Relaxed structures: LaSc2Zn

In LaSc2Zn, every Sc atom was replaced by Ti, Zr or Hf. Each began in the structure of LaSc2Zn, and the atoms and the lattice relaxed within its symmetry.

LaSc2Zn (P4/mmm), relaxed in PBEsol (our DFT code):
{"group": "P4/mmm", "cell": {"a": 3.379, "c": 8.121}, "sites": [["La", "1a", 0, 0, 0], ["Sc", "2h", 0.5, 0.5, 0.3051], ["Zn", "1b", 0, 0, 0.5]]}

LaSc2Zn (P4/mmm), relaxed in AM05 (VASP):
{"group": "P4/mmm", "cell": {"a": 3.388, "c": 8.145}, "sites": [["La", "1a", 0, 0, 0], ["Sc", "2h", 0.5, 0.5, 0.305], ["Zn", "1b", 0, 0, 0.5]]}

LaSc2Zn (P4/mmm), relaxed in r2SCAN+D3(BJ)-ATM (our DFT code):
{"group": "P4/mmm", "cell": {"a": 3.359, "c": 8.597}, "sites": [["La", "1a", 0, 0, 0], ["Sc", "2h", 0.5, 0.5, 0.3115], ["Zn", "1b", 0, 0, 0.5]]}

LaSc2Zn (P4/mmm), relaxed in MS-PBEl (VASP):
{"group": "P4/mmm", "cell": {"a": 3.38, "c": 8.73}, "sites": [["La", "1a", 0, 0, 0], ["Sc", "2h", 0.5, 0.5, 0.309], ["Zn", "1b", 0, 0, 0.5]]}

LaTi2Zn (P4/mmm), relaxed in PBEsol (our DFT code):
{"group": "P4/mmm", "cell": {"a": 3.208, "c": 7.482}, "sites": [["La", "1a", 0, 0, 0], ["Ti", "2h", 0.5, 0.5, 0.3067], ["Zn", "1b", 0, 0, 0.5]]}

LaTi2Zn (P4/mmm), relaxed in AM05 (VASP):
{"group": "P4/mmm", "cell": {"a": 3.207, "c": 7.499}, "sites": [["La", "1a", 0, 0, 0], ["Ti", "2h", 0.5, 0.5, 0.3061], ["Zn", "1b", 0, 0, 0.5]]}

LaTi2Zn (P4/mmm), relaxed in r2SCAN+D3(BJ)-ATM (our DFT code):
{"group": "P4/mmm", "cell": {"a": 3.208, "c": 7.666}, "sites": [["La", "1a", 0, 0, 0], ["Ti", "2h", 0.5, 0.5, 0.3088], ["Zn", "1b", 0, 0, 0.5]]}

LaTi2Zn (P4/mmm), relaxed in MS-PBEl (VASP):
{"group": "P4/mmm", "cell": {"a": 3.235, "c": 7.68}, "sites": [["La", "1a", 0, 0, 0], ["Ti", "2h", 0.5, 0.5, 0.3087], ["Zn", "1b", 0, 0, 0.5]]}

LaZr2Zn (P4/mmm), relaxed in r2SCAN (our DFT code):
{"group": "P4/mmm", "cell": {"a": 3.338, "c": 8.335}, "sites": [["La", "1a", 0, 0, 0], ["Zn", "1b", 0, 0, 0.5], ["Zr", "2h", 0.5, 0.5, 0.3014]]}

LaZr2Zn (P4/mmm), relaxed in PBEsol (our DFT code):
{"group": "P4/mmm", "cell": {"a": 3.288, "c": 8.197}, "sites": [["La", "1a", 0, 0, 0], ["Zn", "1b", 0, 0, 0.5], ["Zr", "2h", 0.5, 0.5, 0.298]]}

LaZr2Zn (P4/mmm), relaxed in AM05 (VASP):
{"group": "P4/mmm", "cell": {"a": 3.287, "c": 8.224}, "sites": [["La", "1a", 0, 0, 0], ["Zn", "1b", 0, 0, 0.5], ["Zr", "2h", 0.5, 0.5, 0.2978]]}

LaZr2Zn (P4/mmm), relaxed in r2SCAN+D3(BJ)-ATM (our DFT code):
{"group": "P4/mmm", "cell": {"a": 3.32, "c": 8.289}, "sites": [["La", "1a", 0, 0, 0], ["Zn", "1b", 0, 0, 0.5], ["Zr", "2h", 0.5, 0.5, 0.3004]]}

LaZr2Zn (P4/mmm), relaxed in MS-PBEl (VASP):
{"group": "P4/mmm", "cell": {"a": 3.321, "c": 8.335}, "sites": [["La", "1a", 0, 0, 0], ["Zn", "1b", 0, 0, 0.5], ["Zr", "2h", 0.5, 0.5, 0.2996]]}

LaHf2Zn (P4/mmm), relaxed in PBEsol (our DFT code):
{"group": "P4/mmm", "cell": {"a": 3.249, "c": 8.239}, "sites": [["Hf", "2h", 0.5, 0.5, 0.297], ["La", "1a", 0, 0, 0], ["Zn", "1b", 0, 0, 0.5]]}

LaHf2Zn (P4/mmm), relaxed in AM05 (VASP):
{"group": "P4/mmm", "cell": {"a": 3.246, "c": 8.226}, "sites": [["Hf", "2h", 0.5, 0.5, 0.2968], ["La", "1a", 0, 0, 0], ["Zn", "1b", 0, 0, 0.5]]}

LaHf2Zn (P4/mmm), relaxed in r2SCAN+D3(BJ)-ATM (our DFT code):
{"group": "P4/mmm", "cell": {"a": 3.278, "c": 8.305}, "sites": [["Hf", "2h", 0.5, 0.5, 0.3005], ["La", "1a", 0, 0, 0], ["Zn", "1b", 0, 0, 0.5]]}

LaHf2Zn (P4/mmm), relaxed in MS-PBEl (VASP):
{"group": "P4/mmm", "cell": {"a": 3.279, "c": 8.283}, "sites": [["Hf", "2h", 0.5, 0.5, 0.2989], ["La", "1a", 0, 0, 0], ["Zn", "1b", 0, 0, 0.5]]}

LaTi2Zn (P4/mmm), held on the lattice of LaSc2Zn, relaxed in r2SCAN (our DFT code):
{"group": "P4/mmm", "cell": {"a": 3.377, "c": 8.679}, "sites": [["La", "1a", 0, 0, 0], ["Ti", "2h", 0.5, 0.5, 0.3257], ["Zn", "1b", 0, 0, 0.5]]}

LaTi2Zn (P4/mmm), held on the lattice of LaSc2Zn, relaxed in PBEsol (our DFT code):
{"group": "P4/mmm", "cell": {"a": 3.379, "c": 8.121}, "sites": [["La", "1a", 0, 0, 0], ["Ti", "2h", 0.5, 0.5, 0.3209], ["Zn", "1b", 0, 0, 0.5]]}

LaTi2Zn (P4/mmm), held on the lattice of LaSc2Zn, relaxed in AM05 (VASP):
{"group": "P4/mmm", "cell": {"a": 3.387, "c": 8.146}, "sites": [["La", "1a", 0, 0, 0], ["Ti", "2h", 0.5, 0.5, 0.3207], ["Zn", "1b", 0, 0, 0.5]]}

LaTi2Zn (P4/mmm), held on the lattice of LaSc2Zn, relaxed in r2SCAN+D3(BJ)-ATM (our DFT code):
{"group": "P4/mmm", "cell": {"a": 3.359, "c": 8.597}, "sites": [["La", "1a", 0, 0, 0], ["Ti", "2h", 0.5, 0.5, 0.3239], ["Zn", "1b", 0, 0, 0.5]]}

LaTi2Zn (P4/mmm), held on the lattice of LaSc2Zn, relaxed in MS-PBEl (VASP):
{"group": "P4/mmm", "cell": {"a": 3.379, "c": 8.732}, "sites": [["La", "1a", 0, 0, 0], ["Ti", "2h", 0.5, 0.5, 0.3242], ["Zn", "1b", 0, 0, 0.5]]}
